Relaxed structures: Ca2AgCu3Sn4

In Ca2AgCu3Sn4, one Ca atom in 6 was replaced by Y or Zr. All runs used one cell of 30 atoms, in which the atoms and the lattice relaxed.

Ca2AgCu3Sn4 (C222), relaxed in r2SCAN:
{"group": "C222", "cell": {"a": 6.218, "b": 6.24, "c": 11.21}, "sites": [["Ag", "2b", 0, 0.5, 0], ["Ca", "4k", 0.25, 0.25, 0.245], ["Cu", "2a", 0, 0, 0], ["Cu", "4k", 0.25, 0.25, 0.635], ["Sn", "2c", 0, 0.5, 0.5], ["Sn", "2d", 0, 0, 0.5], ["Sn", "4k", 0.25, 0.25, 0.8603]]}

Ca2AgCu3Sn4 (C222), relaxed in PBEsol:
{"group": "C222", "cell": {"a": 6.17, "b": 6.192, "c": 11.125}, "sites": [["Ag", "2b", 0, 0.5, 0], ["Ca", "4k", 0.25, 0.25, 0.2444], ["Cu", "2a", 0, 0, 0], ["Cu", "4k", 0.25, 0.25, 0.6354], ["Sn", "2c", 0, 0.5, 0.5], ["Sn", "2d", 0, 0, 0.5], ["Sn", "4k", 0.25, 0.25, 0.8607]]}

Ca2AgCu3Sn4 (C222), relaxed in HSE06:
{"group": "C222", "cell": {"a": 6.221, "b": 6.243, "c": 11.392}, "sites": [["Ag", "2b", 0, 0.5, 0], ["Ca", "4k", 0.25, 0.25, 0.2447], ["Cu", "2a", 0, 0, 0], ["Cu", "4k", 0.25, 0.25, 0.6373], ["Sn", "2c", 0, 0.5, 0.5], ["Sn", "2d", 0, 0, 0.5], ["Sn", "4k", 0.25, 0.25, 0.8607]]}

Y substituting for Ca in Ca2AgCu3Sn4 (C222), 1 in 6, relaxed in r2SCAN:
30
Lattice="-4.3909 -4.3859 0 -4.4294 8.8104 0 0 0 -11.151" pbc="T T T"
Cu -4.404 0.013 -11.145
Ag -6.628 2.234 -11.144
Ag -2.208 2.206 -11.144
Cu -4.425 4.438 -11.129
Ag -6.608 6.602 -11.144
Cu -4.421 8.784 -11.129
Sn -2.184 -0.01 -9.594
Sn -6.618 4.418 -9.56
Sn -2.233 4.422 -9.594
Ca -4.412 -2.168 -8.428
Ca -4.395 2.194 -8.428
Y -4.423 6.611 -8.441
Cu -2.173 -0.023 -7.086
Cu -6.618 4.418 -7.065
Cu -2.244 4.434 -7.086
Sn -4.404 0.013 -5.604
Sn -6.614 2.221 -5.572
Sn -2.208 2.206 -5.602
Sn -8.818 4.422 -5.574
Sn -4.419 4.415 -5.574
Sn -6.623 6.615 -5.572
Cu -4.41 -2.175 -4.075
Cu -4.397 2.201 -4.075
Cu -4.423 6.611 -4.079
Ca -6.618 4.418 -2.754
Ca -6.592 0.014 -2.731
Ca -2.215 0.012 -2.731
Sn -4.423 6.611 -1.566
Sn -4.386 -2.207 -1.546
Sn -4.421 2.233 -1.546

Y substituting for Ca in Ca2AgCu3Sn4 (C222), 1 in 6, relaxed in PBEsol:
30
Lattice="-4.3578 -4.3525 0 -4.4002 8.7473 0 0 0 -11.0581" pbc="T T T"
Cu -4.372 0.014 -11.055
Ag -2.193 2.19 -11.054
Ag -6.587 2.219 -11.049
Cu -4.394 4.413 -11.033
Ag -6.557 6.557 -11.049
Cu -4.392 8.715 -11.033
Sn -2.171 -0.006 -9.518
Sn -6.572 4.388 -9.485
Sn -2.215 4.387 -9.518
Ca -4.376 -2.155 -8.365
Ca -4.368 2.183 -8.365
Y -4.393 6.564 -8.372
Cu -2.16 -0.024 -7.031
Cu -6.572 4.388 -7.01
Cu -2.226 4.405 -7.031
Sn -4.372 0.014 -5.555
Sn -2.193 2.19 -5.559
Sn -6.566 2.208 -5.525
Sn -4.387 4.384 -5.531
Sn -6.578 6.568 -5.525
Sn -4.399 8.744 -5.531
Cu -4.38 -2.159 -4.036
Cu -4.364 2.187 -4.036
Cu -4.393 6.564 -4.045
Ca -6.543 0.014 -2.701
Ca -2.201 0.014 -2.701
Ca -6.572 4.388 -2.724
Sn -4.393 6.564 -1.555
Sn -4.351 -2.193 -1.527
Sn -4.393 2.222 -1.527

Y substituting for Ca in Ca2AgCu3Sn4 (C222), 1 in 6, relaxed in HSE06:
30
Lattice="-4.399 -4.3917 0 -4.4257 8.8101 0 0 0 -11.3222" pbc="T T T"
Cu -4.408 0.009 -11.311
Ag -6.631 2.23 -11.314
Ag -2.208 2.205 -11.311
Cu -4.426 4.436 -11.293
Ag -6.611 6.598 -11.314
Cu -4.417 8.784 -11.293
Sn -2.181 -0.015 -9.745
Sn -6.621 4.414 -9.707
Sn -2.235 4.425 -9.745
Ca -4.419 -2.171 -8.569
Ca -4.396 2.189 -8.569
Y -4.421 6.61 -8.612
Cu -2.176 -0.03 -7.221
Cu -6.621 4.414 -7.198
Cu -2.241 4.44 -7.221
Sn -4.408 0.009 -5.687
Sn -6.62 2.217 -5.659
Sn -2.208 2.205 -5.694
Sn -4.418 4.417 -5.667
Sn -6.621 6.611 -5.659
Sn -4.425 8.803 -5.667
Cu -4.421 -2.182 -4.108
Cu -4.395 2.2 -4.108
Cu -4.421 6.61 -4.109
Ca -6.597 0.008 -2.76
Ca -2.219 0.009 -2.76
Ca -6.621 4.414 -2.792
Sn -4.391 -2.218 -1.562
Sn -4.425 2.236 -1.562
Sn -4.421 6.61 -1.578

Zr substituting for Ca in Ca2AgCu3Sn4 (C222), 1 in 6, relaxed in r2SCAN:
30
Lattice="-4.3867 -4.3517 0 -4.4317 8.7486 0 0 0 -11.167" pbc="T T T"
Cu -4.402 0.015 -11.142
Ag -2.208 2.191 -11.111
Cu -4.439 4.432 -11.103
Cu -4.41 8.699 -11.103
Sn -2.152 -0.052 -9.583
Sn -2.265 4.434 -9.583
Sn -6.618 4.389 -9.529
Zr -4.424 6.565 -8.887
Ca -4.42 -2.143 -8.42
Ca -4.384 2.173 -8.42
Cu -2.17 -0.042 -7.084
Cu -6.618 4.389 -7.055
Cu -2.246 4.424 -7.084
Sn -4.402 0.015 -5.606
Sn -6.613 2.216 -5.562
Sn -2.208 2.191 -5.61
Sn -4.419 4.4 -5.601
Sn -6.622 6.563 -5.562
Sn -4.429 8.73 -5.601
Cu -4.424 -2.162 -4.058
Cu -4.379 2.192 -4.058
Cu -4.424 6.565 -4.056
Ca -6.618 4.389 -2.765
Ca -6.564 0.021 -2.731
Ca -2.24 0.009 -2.731
Sn -4.403 -2.219 -1.53
Sn -4.401 2.249 -1.53
Sn -4.424 6.565 -1.543
Ag -6.604 2.246 -0.011
Ag -6.632 6.532 -0.011

Zr substituting for Ca in Ca2AgCu3Sn4 (C222), 1 in 6, relaxed in PBEsol:
30
Lattice="-4.3502 -4.3202 0 -4.4043 8.6948 0 0 0 -11.0414" pbc="T T T"
Cu -4.368 0.018 -11.018
Ag -6.609 2.233 -11.037
Ag -2.193 2.178 -11.005
Cu -4.41 4.439 -10.978
Ag -6.532 6.498 -11.037
Cu -4.381 8.613 -10.978
Sn -2.135 -0.041 -9.486
Sn -2.251 4.398 -9.486
Sn -6.57 4.366 -9.433
Zr -4.395 6.526 -8.599
Ca -4.382 -2.123 -8.347
Ca -4.354 2.159 -8.347
Cu -2.164 -0.03 -7.015
Cu -6.57 4.366 -6.989
Cu -2.222 4.387 -7.015
Sn -4.385 4.373 -5.56
Sn -4.405 8.678 -5.56
Sn -4.368 0.018 -5.536
Sn -6.563 2.204 -5.521
Sn -2.193 2.178 -5.54
Sn -6.578 6.527 -5.521
Cu -4.383 -2.15 -4.003
Cu -4.353 2.186 -4.003
Cu -4.395 6.526 -4.05
Ca -6.514 0.016 -2.69
Ca -2.222 0.02 -2.69
Ca -6.57 4.366 -2.749
Sn -4.395 6.526 -1.575
Sn -4.339 -2.212 -1.488
Sn -4.398 2.248 -1.488

Zr substituting for Ca in Ca2AgCu3Sn4 (C222), 1 in 6, relaxed in HSE06:
30
Lattice="-4.3843 -4.3506 0 -4.4186 8.7356 0 0 0 -11.3709" pbc="T T T"
Cu -4.396 0.011 -11.335
Ag -2.204 2.187 -11.297
Cu -8.781 4.349 -11.314
Cu -4.429 4.41 -11.314
Sn -2.128 -0.067 -9.754
Sn -2.279 4.441 -9.754
Sn -6.605 4.379 -9.707
Zr -4.413 6.555 -9.098
Ca -4.42 -2.137 -8.574
Ca -4.371 2.16 -8.574
Cu -2.161 -0.058 -7.241
Cu -6.605 4.379 -7.218
Cu -2.246 4.431 -7.241
Sn -4.396 0.011 -5.71
Sn -6.599 2.214 -5.659
Sn -2.204 2.187 -5.723
Sn -4.413 4.392 -5.701
Sn -6.611 6.545 -5.659
Sn -4.413 8.717 -5.701
Cu -4.433 -2.158 -4.1
Cu -4.359 2.181 -4.1
Cu -4.413 6.555 -4.095
Ca -6.548 0.015 -2.775
Ca -2.244 0.008 -2.775
Ca -6.605 4.379 -2.816
Sn -4.404 -2.227 -1.556
Sn -4.387 2.25 -1.556
Sn -4.413 6.555 -1.558
Ag -6.584 2.237 -0.015
Ag -6.626 6.522 -0.015
